Relaxed structures: WCu4Al3

Films of WCu4Al3 with (110) faces were cut to different thicknesses. Each has the bulk's composition, and bare surfaces. The in-plane lattice was held at the bulk's, and all atoms relaxed.

WCu4Al3 (P4/mmm), relaxed in PBEsol:
{"group": "P4/mmm", "cell": {"a": 2.788, "c": 13.297}, "sites": [["Al", "1a", 0, 0, 0], ["Al", "2g", 0, 0, 0.2453], ["Cu", "2h", 0.5, 0.5, 0.1224], ["Cu", "2h", 0.5, 0.5, 0.3627], ["W", "1b", 0, 0, 0.5]]}

The (110) surface of WCu4Al3 (P4/mmm), 3.9 Å film, relaxed in r2SCAN:
16
Lattice="12.6825 0 0 0 4.0418 0 0 0 14.9496" pbc="T T F"
Al 3.033 2.021 6.272
Al 9.649 2.021 6.272
Al 0 2.021 6.433
Cu 1.552 0 6.51
Cu 4.387 0 6.542
Cu 8.296 0 6.542
Cu 11.131 0 6.51
W 6.341 2.021 6.723
W 6.341 0 8.227
Cu 1.552 2.021 8.44
Cu 4.387 2.021 8.408
Cu 8.296 2.021 8.408
Cu 11.131 2.021 8.44
Al 0 0 8.516
Al 3.033 0 8.677
Al 9.649 0 8.677

The (110) surface of WCu4Al3 (P4/mmm), 3.9 Å film, relaxed in PBEsol:
16
Lattice="13.3341 0 0 0 3.9371 0 0 0 14.9496" pbc="T T F"
Al 3.218 1.969 6.28
Al 10.116 1.969 6.28
Al 0 1.969 6.43
Cu 1.672 0 6.581
Cu 4.67 0 6.597
Cu 8.664 0 6.597
Cu 11.663 0 6.581
W 6.667 1.969 6.706
W 6.667 0 8.244
Cu 1.672 1.969 8.369
Cu 4.67 1.969 8.353
Cu 8.664 1.969 8.353
Cu 11.663 1.969 8.369
Al 0 0 8.519
Al 3.218 0 8.669
Al 10.116 0 8.669

The (110) surface of WCu4Al3 (P4/mmm), 5.8 Å film, relaxed in r2SCAN:
24
Lattice="12.6825 0 0 0 4.0418 0 0 0 16.8992" pbc="T T F"
Al 3.063 2.021 6.236
Al 9.619 2.021 6.236
Al 0 2.021 6.275
Cu 1.488 0 6.363
Cu 11.195 0 6.363
Cu 4.479 0 6.557
Cu 8.203 0 6.557
W 6.341 2.021 6.865
Al 0 0 8.45
Al 2.875 0 8.45
W 6.341 0 8.45
Al 9.807 0 8.45
Cu 1.507 2.021 8.45
Cu 4.269 2.021 8.45
Cu 8.413 2.021 8.45
Cu 11.176 2.021 8.45
W 6.341 2.021 10.034
Cu 4.479 0 10.343
Cu 8.203 0 10.343
Cu 1.488 0 10.537
Cu 11.195 0 10.537
Al 0 2.021 10.624
Al 3.063 2.021 10.663
Al 9.619 2.021 10.663

The (110) surface of WCu4Al3 (P4/mmm), 5.8 Å film, relaxed in PBEsol:
24
Lattice="13.3341 0 0 0 3.9371 0 0 0 16.8992" pbc="T T F"
Al 0 1.969 6.302
Al 3.238 1.969 6.28
Al 10.096 1.969 6.28
Cu 1.58 0 6.448
Cu 11.754 0 6.448
Cu 4.773 0 6.606
Cu 8.561 0 6.606
W 6.667 1.969 6.824
Al 0 0 8.45
Al 3.073 0 8.45
W 6.667 0 8.45
Al 10.261 0 8.45
Cu 1.578 1.969 8.45
Cu 4.6 1.969 8.45
Cu 8.735 1.969 8.45
Cu 11.756 1.969 8.45
W 6.667 1.969 10.076
Cu 4.773 0 10.293
Cu 8.561 0 10.293
Cu 1.58 0 10.451
Cu 11.754 0 10.451
Al 0 1.969 10.597
Al 3.238 1.969 10.619
Al 10.096 1.969 10.619

The (110) surface of WCu4Al3 (P4/mmm), 7.8 Å film, relaxed in r2SCAN:
32
Lattice="12.6825 0 0 0 4.0418 0 0 0 18.8488" pbc="T T F"
Al 0 2.021 6.186
Al 3.122 2.021 6.229
Al 9.561 2.021 6.229
Cu 1.52 0 6.322
Cu 11.163 0 6.322
Cu 4.525 0 6.461
Cu 8.158 0 6.461
W 6.341 2.021 6.751
Al 0 0 8.363
Al 2.974 0 8.355
W 6.341 0 8.387
Al 9.709 0 8.355
Cu 1.504 2.021 8.364
Cu 11.179 2.021 8.364
Cu 4.429 2.021 8.517
Cu 8.253 2.021 8.517
Cu 4.429 0 10.332
Cu 8.253 0 10.332
Cu 1.504 0 10.485
Cu 11.179 0 10.485
Al 0 2.021 10.486
Al 2.974 2.021 10.494
W 6.341 2.021 10.461
Al 9.709 2.021 10.494
W 6.341 0 12.098
Cu 4.525 2.021 12.388
Cu 8.158 2.021 12.388
Cu 1.52 2.021 12.526
Cu 11.163 2.021 12.526
Al 3.122 0 12.62
Al 9.561 0 12.62
Al 0 0 12.663

The (110) surface of WCu4Al3 (P4/mmm), 7.8 Å film, relaxed in PBEsol:
32
Lattice="13.3341 0 0 0 3.9371 0 0 0 18.8488" pbc="T T F"
Al 0 1.969 6.277
Al 3.304 1.969 6.268
Al 10.03 1.969 6.268
Cu 1.647 0 6.465
Cu 4.785 0 6.55
Cu 8.549 0 6.55
Cu 11.687 0 6.465
W 6.667 1.969 6.747
Al 0 0 8.399
Al 3.176 0 8.414
W 6.667 0 8.387
Al 10.158 0 8.414
Cu 1.599 1.969 8.386
Cu 11.735 1.969 8.386
Cu 4.75 1.969 8.511
Cu 8.585 1.969 8.511
Cu 4.75 0 10.338
Cu 8.585 0 10.338
Al 3.176 1.969 10.435
Al 10.158 1.969 10.435
Cu 1.599 0 10.463
Cu 11.735 0 10.463
Al 0 1.969 10.45
W 6.667 1.969 10.461
W 6.667 0 12.102
Cu 4.785 1.969 12.299
Cu 8.549 1.969 12.299
Cu 1.647 1.969 12.384
Cu 11.687 1.969 12.384
Al 0 0 12.572
Al 3.304 0 12.581
Al 10.03 0 12.581

The (110) surface of WCu4Al3 (P4/mmm), 9.7 Å film, relaxed in r2SCAN:
40
Lattice="12.6825 0 0 0 4.0418 0 0 0 20.7984" pbc="T T F"
Al 0 2.021 6.166
Al 3.168 2.021 6.184
Al 9.514 2.021 6.184
Cu 1.568 0 6.31
Cu 11.115 0 6.31
Cu 4.558 0 6.434
Cu 8.125 0 6.434
W 6.341 2.021 6.726
Al 0 0 8.281
Al 3.028 0 8.342
Al 9.655 0 8.342
Cu 1.541 2.021 8.302
Cu 11.142 2.021 8.302
W 6.341 0 8.428
Cu 4.443 2.021 8.471
Cu 8.239 2.021 8.471
Cu 1.48 0 10.399
Cu 4.492 0 10.399
Cu 8.19 0 10.399
Cu 11.202 0 10.399
Al 0 2.021 10.399
Al 2.985 2.021 10.399
W 6.341 2.021 10.399
Al 9.698 2.021 10.399
Cu 4.443 2.021 12.328
Cu 8.239 2.021 12.328
W 6.341 0 12.37
Al 0 0 12.518
Al 3.028 0 12.456
Al 9.655 0 12.456
Cu 1.541 2.021 12.496
Cu 11.142 2.021 12.496
W 6.341 2.021 14.072
Cu 4.558 0 14.364
Cu 8.125 0 14.364
Cu 1.568 0 14.489
Cu 11.115 0 14.489
Al 0 2.021 14.633
Al 3.168 2.021 14.614
Al 9.514 2.021 14.614

The (110) surface of WCu4Al3 (P4/mmm), 9.7 Å film, relaxed in PBEsol:
40
Lattice="13.3341 0 0 0 3.9371 0 0 0 20.7984" pbc="T T F"
Al 0 1.969 6.206
Al 3.327 1.969 6.268
Al 10.007 1.969 6.268
Cu 1.65 0 6.411
Cu 11.684 0 6.411
Cu 4.829 0 6.603
Cu 8.505 0 6.603
W 6.667 1.969 6.81
Al 0 0 8.305
Cu 1.581 1.969 8.33
Cu 11.753 1.969 8.33
Al 3.146 0 8.405
Al 10.188 0 8.405
W 6.667 0 8.508
Cu 4.712 1.969 8.528
Cu 8.622 1.969 8.528
Cu 1.501 0 10.399
Cu 4.752 0 10.399
Cu 8.582 0 10.399
Cu 11.833 0 10.399
Al 0 1.969 10.399
Al 3.099 1.969 10.399
W 6.667 1.969 10.399
Al 10.235 1.969 10.399
W 6.667 0 12.29
Cu 4.712 1.969 12.27
Cu 8.622 1.969 12.27
Al 3.146 0 12.394
Al 10.188 0 12.394
Al 0 0 12.494
Cu 1.581 1.969 12.468
Cu 11.753 1.969 12.468
W 6.667 1.969 13.989
Cu 4.829 0 14.195
Cu 8.505 0 14.195
Cu 1.65 0 14.388
Cu 11.684 0 14.388
Al 3.327 1.969 14.531
Al 10.007 1.969 14.531
Al 0 1.969 14.593
